Relaxed structures: Cd2Nb2O7

In Cd2Nb2O7, a fraction x of the Nb atoms was replaced by Ta. Every composition used one cell of 11 atoms with 2 of these sites, and the atoms and the lattice relaxed.

Cd2Nb2O7 (C2/m), relaxed in r2SCAN (VASP):
{"group": "C2/m", "cell": {"a": 6.823, "b": 9.338, "c": 5.447, "beta": 100.95}, "sites": [["Cd", "4g", 0, 0.3093, 0], ["Nb", "4i", 0.248, 0.5, 0.6012], ["O", "2c", 0, 0, 0.5], ["O", "4i", 0.0673, 0.5, 0.2891], ["O", "8j", 0.2331, 0.1653, 0.2127]]}

Cd2Nb2O7 (C2/m), relaxed in WC (SIESTA):
{"group": "C2/m", "cell": {"a": 6.809, "b": 9.293, "c": 5.435, "beta": 100.67}, "sites": [["Cd", "4g", 0, 0.3082, 0], ["Nb", "4i", 0.2463, 0.5, 0.5999], ["O", "2c", 0, 0, 0.5], ["O", "4i", 0.0648, 0.5, 0.2868], ["O", "8j", 0.2345, 0.1675, 0.2141]]}

Cd2TaNbO7 (Cm), relaxed in PBEsol (GPAW):
{"group": "Cm", "cell": {"a": 6.742, "b": 9.304, "c": 5.439, "beta": 100.6}, "sites": [["Cd", "4b", 0.4988, 0.191, 0.999], ["Nb", "2a", 0.2503, 0.5, 0.6026], ["O", "2a", 0.001, 0, 0.4963], ["O", "2a", 0.0626, 0.5, 0.2946], ["O", "2a", 0.4312, 0, 0.7164], ["O", "4b", 0.2316, 0.1682, 0.2098], ["O", "4b", 0.2681, 0.3363, 0.7883], ["Ta", "2a", 0.2581, 0, 0.3959]]}

Cd2TaNbO7 (Cm), relaxed in WC (SIESTA):
{"group": "Cm", "cell": {"a": 6.774, "b": 9.314, "c": 5.45, "beta": 100.36}, "sites": [["Cd", "4b", 0.4994, 0.1919, 0], ["Nb", "2a", 0.2481, 0.5, 0.6003], ["O", "2a", 0.0019, 0, 0.4972], ["O", "2a", 0.0621, 0.5, 0.2904], ["O", "2a", 0.4326, 0, 0.7144], ["O", "4b", 0.2335, 0.1682, 0.2135], ["O", "4b", 0.266, 0.3337, 0.7863], ["Ta", "2a", 0.2575, 0, 0.3981]]}

Cd2Ta2O7 (C2/m), relaxed in r2SCAN (VASP):
{"group": "C2/m", "cell": {"a": 6.748, "b": 9.414, "c": 5.488, "beta": 100.23}, "sites": [["Cd", "4g", 0, 0.3088, 0], ["O", "2c", 0, 0, 0.5], ["O", "4i", 0.0656, 0.5, 0.291], ["O", "8j", 0.2312, 0.1652, 0.2107], ["Ta", "4i", 0.2452, 0.5, 0.6042]]}

Cd2Ta2O7 (C2/m), relaxed in PBEsol (GPAW):
{"group": "C2/m", "cell": {"a": 6.708, "b": 9.354, "c": 5.468, "beta": 100.05}, "sites": [["Cd", "4g", 0, 0.3081, 0], ["O", "2c", 0, 0, 0.5], ["O", "4i", 0.0649, 0.5, 0.29], ["O", "8j", 0.2316, 0.1664, 0.2095], ["Ta", "4i", 0.2439, 0.5, 0.6051]]}
